Relaxed structures: Al3PAs2

Biaxial strain was applied to Al3PAs2 in the (0001) plane. Positive strain is tensile. Indices refer to the conventional cell of the ordered crystal (P3m1). On the cubic axes of the simpler crystal in which P and As aren't told apart, (0001) is of the type {111}. The atoms and the rest of the lattice relaxed, so that the only stress is the imposed one.

Al3PAs2 (P3m1), +1.5% biaxial strain in the (0001) plane, relaxed in PBEsol (VASP):
{"group": "P3m1", "cell": {"a": 4.026, "c": 9.641}, "sites": [["Al", "1a", 0, 0, 0.0011], ["Al", "1b", "1/3", "2/3", 0.6612], ["Al", "1c", "2/3", "1/3", 0.341], ["As", "1a", 0, 0, 0.746], ["As", "1c", "2/3", "1/3", 0.0857], ["P", "1b", "1/3", "2/3", 0.415]]}

Al3PAs2 (P3m1), +1.5% biaxial strain in the (0001) plane, other dimensions held, relaxed in PBEsol (VASP):
{"group": "P3m1", "cell": {"a": 4.026, "c": 9.718}, "sites": [["Al", "1a", 0, 0, 0.0007], ["Al", "1b", "1/3", "2/3", 0.6608], ["Al", "1c", "2/3", "1/3", 0.3405], ["As", "1a", 0, 0, 0.7464], ["As", "1c", "2/3", "1/3", 0.0861], ["P", "1b", "1/3", "2/3", 0.4155]]}
